Relaxed structures: WMoO6

In WMoO6, every O atom was replaced by S or Se. Each began in the structure of WMoO6, and the atoms and the lattice relaxed within its symmetry.

WMoO6 (P3m1), relaxed in r2SCAN (VASP):
{"group": "P3m1", "cell": {"a": 5.41, "c": 13.372}, "sites": [["Mo", "1a", 0, 0, 0.5036], ["Mo", "1b", "1/3", "2/3", 0.3379], ["Mo", "1b", "1/3", "2/3", 0.837], ["O", "3d", 0.0029, 0.5014, 0.2337], ["O", "3d", 0.0029, 0.5015, 0.7329], ["O", "3d", 0.1663, 0.3327, 0.8992], ["O", "3d", 0.1665, 0.333, 0.4002], ["O", "3d", 0.3341, 0.167, 0.5659], ["O", "3d", 0.3366, 0.1683, 0.066], ["W", "1a", 0, 0, 0.003], ["W", "1c", "2/3", "1/3", 0.1705], ["W", "1c", "2/3", "1/3", 0.6697]]}

WMoO6 (P3m1), relaxed in PBEsol (GPAW):
{"group": "P3m1", "cell": {"a": 5.394, "c": 13.32}, "sites": [["Mo", "1a", 0, 0, 0.5036], ["Mo", "1b", "1/3", "2/3", 0.338], ["Mo", "1b", "1/3", "2/3", 0.837], ["O", "3d", 0.0025, 0.5013, 0.2338], ["O", "3d", 0.0026, 0.5013, 0.7328], ["O", "3d", 0.1665, 0.3331, 0.8991], ["O", "3d", 0.1666, 0.3333, 0.4002], ["O", "3d", 0.3337, 0.1668, 0.5658], ["O", "3d", 0.3362, 0.1681, 0.066], ["W", "1a", 0, 0, 0.0031], ["W", "1c", "2/3", "1/3", 0.1708], ["W", "1c", "2/3", "1/3", 0.6698]]}

WMoS6 (P3m1), unstable to distortion according to a learned potential, relaxed in PBEsol (GPAW):
{"group": "P3m1", "cell": {"a": 6.525, "c": 16.777}, "sites": [["Mo", "1a", 0, 0, 0.5118], ["Mo", "1b", "1/3", "2/3", 0.3459], ["Mo", "1b", "1/3", "2/3", 0.8445], ["S", "3d", 0.0182, 0.5091, 0.2301], ["S", "3d", 0.0188, 0.5094, 0.7301], ["S", "3d", 0.1572, 0.3145, 0.8974], ["S", "3d", 0.1575, 0.315, 0.398], ["S", "3d", 0.3521, 0.176, 0.0632], ["S", "3d", 0.3523, 0.1761, 0.5645], ["W", "1a", 0, 0, 0.0097], ["W", "1c", "2/3", "1/3", 0.1773], ["W", "1c", "2/3", "1/3", 0.6767]]}

WMoSe6 (P3m1), unstable to distortion according to a learned potential, relaxed in PBEsol (GPAW):
{"group": "P3m1", "cell": {"a": 6.783, "c": 17.753}, "sites": [["Mo", "1a", 0, 0, 0.513], ["Mo", "1b", "1/3", "2/3", 0.348], ["Mo", "1b", "1/3", "2/3", 0.8467], ["Se", "3d", 0.029, 0.5145, 0.2302], ["Se", "3d", 0.0294, 0.5147, 0.73], ["Se", "3d", 0.15, 0.3001, 0.8959], ["Se", "3d", 0.1514, 0.3028, 0.3977], ["Se", "3d", 0.3643, 0.1821, 0.0624], ["Se", "3d", 0.3662, 0.1831, 0.5632], ["W", "1a", 0, 0, 0.0117], ["W", "1c", "2/3", "1/3", 0.1796], ["W", "1c", "2/3", "1/3", 0.6786]]}
